Relaxed structures: MgCd2HgTe4

In MgCd2HgTe4, one Mg atom in 4 was replaced by Cu or Ag. All runs used one cell of 32 atoms, in which the atoms and the lattice relaxed.

MgCd2HgTe4 (Pm), relaxed in r2SCAN:
{"group": "Pm", "cell": {"a": 7.974, "b": 4.647, "c": 7.987, "beta": 109.13}, "sites": [["Cd", "1a", 0.5014, 0, 0.5008], ["Cd", "1b", 0.9982, 0.5, 0.5001], ["Hg", "1a", 0.9999, 0, 0.9996], ["Mg", "1b", 0.5025, 0.5, 0.9997], ["Te", "1a", 0.1247, 0, 0.3764], ["Te", "1a", 0.621, 0, 0.8771], ["Te", "1b", 0.1299, 0.5, 0.8756], ["Te", "1b", 0.6225, 0.5, 0.3707]]}

MgCd2HgTe4 (Pm), relaxed in r2SCAN+D3(BJ):
{"group": "Pm", "cell": {"a": 7.922, "b": 4.621, "c": 7.937, "beta": 109.1}, "sites": [["Cd", "1a", 0.998, 0, 0.5], ["Cd", "1b", 0.5015, 0.5, 0.501], ["Hg", "1b", 0, 0.5, 0.9995], ["Mg", "1a", 0.5026, 0, 0.9996], ["Te", "1a", 0.1301, 0, 0.8756], ["Te", "1a", 0.6221, 0, 0.3703], ["Te", "1b", 0.1247, 0.5, 0.3765], ["Te", "1b", 0.6209, 0.5, 0.8773]]}

Cu substituting for Mg in MgCd2HgTe4 (Pm), 1 in 4, relaxed in r2SCAN:
32
Lattice="0 -9.1966 0 5.3052 -4.5983 7.5131 -10.5814 0 7.4927" pbc="T T T"
Te 0.006 -9.2 2.812
Te 0.006 -4.595 2.812
Cd -5.24 -4.545 3.722
Cd -1.381 -2.299 3.719
Cd -5.24 -0.053 3.722
Cd 2.65 -9.176 3.83
Cd -1.307 -6.897 3.797
Cd 2.65 -4.619 3.83
Te -1.283 -11.496 6.554
Te -5.296 -9.197 6.563
Te 2.511 -9.057 6.646
Te -9.265 -6.897 6.577
Te -1.086 -6.897 6.621
Te 2.511 -4.738 6.646
Te -5.296 -4.598 6.563
Te -9.217 -2.299 6.578
Mg 1.365 -11.496 7.505
Hg 5.187 -9.18 7.473
Hg -2.592 -9.128 7.474
Mg -6.602 -6.897 7.48
Cu 1.335 -6.897 7.512
Hg -2.592 -4.667 7.474
Hg 5.187 -4.615 7.473
Mg -6.572 -2.299 7.528
Te 1.343 -6.897 10.108
Te 1.354 -11.496 10.306
Te -2.618 -9.198 10.318
Te -6.604 -6.897 10.277
Te -2.618 -4.597 10.318
Te -6.625 -2.299 10.327
Cd -3.969 -11.496 11.271
Cd -3.962 -6.897 11.271

Cu substituting for Mg in MgCd2HgTe4 (Pm), 1 in 4, relaxed in PBEsol:
32
Lattice="0 -9.124 0 5.2542 -4.562 7.4441 -10.469 0 7.4161" pbc="T T T"
Te 0.004 -9.126 2.787
Te -3.91 -6.843 2.773
Te 0.004 -4.56 2.787
Cd -5.183 -4.507 3.678
Cd -1.368 -2.281 3.682
Cd -5.183 -0.055 3.678
Cd 2.621 -9.102 3.8
Cd -1.293 -6.843 3.767
Cd 2.621 -4.584 3.8
Te -1.271 -11.405 6.487
Te -5.223 -9.125 6.487
Te -9.186 -6.843 6.507
Te -5.223 -4.561 6.487
Te -9.13 -2.281 6.507
Te 2.487 -8.965 6.585
Te -1.064 -6.843 6.562
Te 2.487 -4.721 6.585
Mg 1.37 -11.405 7.426
Hg -2.553 -9.059 7.403
Hg 5.14 -9.106 7.41
Mg -6.533 -6.843 7.398
Cu 1.324 -6.843 7.443
Hg -2.553 -4.627 7.403
Hg 5.14 -4.58 7.41
Mg -6.498 -2.281 7.455
Te 1.332 -6.843 10.001
Te -6.559 -11.405 10.242
Te -2.588 -9.126 10.218
Te -6.535 -6.843 10.184
Te -2.588 -4.56 10.218
Cd -3.923 -11.405 11.16
Cd -3.916 -6.843 11.158

Cu substituting for Mg in MgCd2HgTe4 (Pm), 1 in 4, relaxed in r2SCAN+D3(BJ):
32
Lattice="0 -9.1419 0 5.2734 -4.571 7.4678 -10.5125 0 7.4436" pbc="T T T"
Te 0.007 -9.145 2.793
Te 0.007 -4.568 2.793
Cd -5.204 -4.517 3.699
Cd -1.372 -2.285 3.698
Cd -5.204 -0.054 3.699
Cd 2.634 -9.122 3.809
Cd -1.3 -6.856 3.772
Cd 2.634 -4.591 3.809
Te -1.27 -11.427 6.515
Te -5.262 -9.143 6.522
Te -9.203 -6.856 6.536
Te -5.262 -4.57 6.522
Te -9.155 -2.285 6.538
Te 2.492 -9.003 6.608
Te -1.074 -6.856 6.578
Te 2.492 -4.71 6.608
Hg -2.574 -9.073 7.424
Hg 5.155 -9.126 7.425
Mg -6.558 -6.856 7.432
Hg -2.574 -4.64 7.424
Hg 5.155 -4.587 7.425
Mg 1.363 -11.427 7.457
Cu 1.33 -6.856 7.466
Mg -6.527 -2.285 7.482
Te 1.337 -6.856 10.044
Te 1.347 -11.427 10.241
Te -6.56 -6.856 10.211
Te -2.598 -9.144 10.252
Te -2.598 -4.569 10.252
Te -6.581 -2.285 10.262
Cd -3.94 -11.427 11.2
Cd -3.934 -6.856 11.201

Cu substituting for Mg in MgCd2HgTe4 (Pm), 1 in 4, relaxed in HSE06:
32
Lattice="0 -9.1806 0 5.3 -4.5903 7.5078 -10.6211 0 7.5227" pbc="T T T"
Te -0.003 -9.183 2.814
Te -0.003 -4.588 2.814
Cd -5.262 -4.541 3.74
Cd -1.392 -2.295 3.728
Cd -5.262 -0.05 3.74
Cd 2.648 -9.168 3.826
Cd -1.323 -6.885 3.804
Cd 2.648 -4.603 3.826
Te -1.301 -11.476 6.568
Te -5.321 -9.181 6.585
Te 2.52 -9.059 6.642
Te -9.298 -6.885 6.603
Te -1.128 -6.885 6.632
Te 2.52 -4.711 6.642
Te -5.321 -4.59 6.585
Te -9.263 -2.295 6.606
Mg 1.36 -11.476 7.504
Hg 5.194 -9.17 7.472
Hg -2.616 -9.12 7.483
Mg -6.633 -6.885 7.507
Cu 1.329 -6.885 7.515
Hg -2.616 -4.651 7.483
Hg 5.194 -4.601 7.472
Mg -6.61 -2.295 7.541
Te 1.318 -6.885 10.134
Te 1.33 -11.476 10.31
Te -2.649 -9.181 10.328
Te -6.648 -6.885 10.305
Te -2.649 -4.59 10.328
Te -6.66 -2.295 10.34
Cd -4 -11.476 11.283
Cd -3.998 -6.885 11.285

Ag substituting for Mg in MgCd2HgTe4 (Pm), 1 in 4, relaxed in r2SCAN:
32
Lattice="0 -9.2335 0 5.3305 -4.6167 7.5464 -10.6418 0 7.5329" pbc="T T T"
Te 0.006 -9.236 2.827
Te 0.006 -4.615 2.827
Cd 2.674 -9.24 3.801
Cd -1.347 -6.925 3.776
Cd -5.292 -4.587 3.775
Cd 2.674 -4.61 3.801
Cd -1.361 -2.308 3.779
Cd -5.292 -0.03 3.775
Te -1.293 -11.542 6.618
Te -5.36 -9.233 6.615
Te 2.619 -9.217 6.613
Te -9.265 -6.925 6.597
Te -1.253 -6.925 6.599
Te -5.36 -4.617 6.615
Te 2.619 -4.633 6.613
Te -9.286 -2.308 6.609
Mg 1.365 -11.542 7.545
Hg -2.653 -9.19 7.513
Hg 5.266 -9.245 7.518
Ag 1.35 -6.925 7.549
Hg -2.653 -4.66 7.513
Hg 5.266 -4.605 7.518
Mg -6.635 -2.308 7.537
Mg -6.624 -6.925 7.551
Te 1.328 -11.542 10.345
Te -6.646 -6.925 10.345
Te 1.347 -6.925 10.326
Te -6.637 -2.308 10.331
Te -2.642 -9.23 10.367
Te -2.642 -4.62 10.367
Cd -3.987 -11.542 11.314
Cd -3.992 -6.925 11.326

Ag substituting for Mg in MgCd2HgTe4 (Pm), 1 in 4, relaxed in PBEsol:
32
Lattice="0 -9.1567 0 5.2795 -4.5783 7.4761 -10.5304 0 7.456" pbc="T T T"
Te 0.004 -9.158 2.802
Te 0.004 -4.577 2.802
Cd -1.33 -6.868 3.746
Cd -5.236 -4.546 3.729
Cd -1.348 -2.289 3.739
Cd -5.236 -0.033 3.729
Cd 2.644 -9.161 3.77
Cd 2.644 -4.574 3.77
Te -1.285 -11.446 6.548
Te -5.287 -9.157 6.537
Te -9.185 -6.868 6.527
Te -1.223 -6.868 6.541
Te -5.287 -4.578 6.537
Te -9.2 -2.289 6.538
Te 2.591 -9.114 6.554
Te 2.591 -4.621 6.554
Hg -2.615 -9.115 7.441
Hg -2.615 -4.62 7.441
Mg 1.363 -11.446 7.467
Hg 5.218 -9.167 7.452
Mg -6.555 -6.868 7.472
Ag 1.334 -6.868 7.478
Hg 5.218 -4.568 7.452
Mg -6.564 -2.289 7.463
Te 1.337 -6.868 10.208
Te -6.57 -2.289 10.246
Te 1.319 -11.446 10.256
Te -2.611 -9.153 10.266
Te -6.578 -6.868 10.254
Te -2.611 -4.582 10.266
Cd -3.94 -11.446 11.203
Cd -3.946 -6.868 11.213

Ag substituting for Mg in MgCd2HgTe4 (Pm), 1 in 4, relaxed in r2SCAN+D3(BJ):
32
Lattice="0 -9.1779 0 5.2988 -4.589 7.502 -10.5738 0 7.4851" pbc="T T T"
Te 0.007 -9.18 2.81
Te 0.007 -4.587 2.81
Cd 2.659 -9.185 3.779
Cd -1.338 -6.883 3.753
Cd -5.257 -4.56 3.75
Cd 2.659 -4.581 3.779
Cd -1.35 -2.294 3.758
Cd -5.257 -0.029 3.75
Te -1.282 -11.472 6.58
Te -5.328 -9.177 6.574
Te 2.6 -9.163 6.575
Te -9.202 -6.883 6.557
Te -1.242 -6.883 6.558
Te -5.328 -4.59 6.574
Te 2.6 -4.604 6.575
Te -9.227 -2.294 6.57
Mg 1.357 -11.472 7.5
Hg 5.234 -9.191 7.473
Hg -2.637 -9.136 7.465
Mg -6.58 -6.883 7.507
Ag 1.345 -6.883 7.502
Hg -2.637 -4.631 7.465
Hg 5.234 -4.576 7.473
Mg -6.593 -2.294 7.49
Te 1.321 -11.472 10.281
Te -2.622 -9.174 10.303
Te -6.603 -6.883 10.282
Te 1.342 -6.883 10.262
Te -2.622 -4.593 10.303
Te -6.592 -2.294 10.266
Cd -3.958 -11.472 11.246
Cd -3.964 -6.883 11.258

Ag substituting for Mg in MgCd2HgTe4 (Pm), 1 in 4, relaxed in HSE06:
32
Lattice="0 -9.2165 0 5.3261 -4.6082 7.5435 -10.6751 0 7.5598" pbc="T T T"
Te -0.001 -9.218 2.827
Te -0.001 -4.606 2.827
Cd 2.672 -9.226 3.8
Cd -1.355 -6.912 3.784
Cd -5.31 -4.581 3.79
Cd 2.672 -4.599 3.8
Cd -1.369 -2.304 3.782
Cd -5.31 -0.027 3.79
Te -1.313 -11.521 6.628
Te -5.377 -9.215 6.634
Te 2.622 -9.208 6.615
Te -9.3 -6.912 6.621
Te -1.283 -6.912 6.612
Te -5.377 -4.61 6.634
Te 2.622 -4.617 6.615
Te -9.32 -2.304 6.633
Mg 1.355 -11.521 7.548
Hg -2.67 -9.18 7.524
Hg 5.271 -9.229 7.517
Hg -2.67 -4.645 7.524
Hg 5.271 -4.596 7.517
Mg -6.655 -6.912 7.572
Ag 1.339 -6.912 7.553
Mg -6.664 -2.304 7.556
Te 1.325 -6.912 10.341
Te -6.669 -2.304 10.35
Te 1.31 -11.521 10.352
Te -2.668 -9.213 10.377
Te -6.682 -6.912 10.367
Te -2.668 -4.612 10.377
Cd -4.012 -11.521 11.327
Cd -4.02 -6.912 11.339
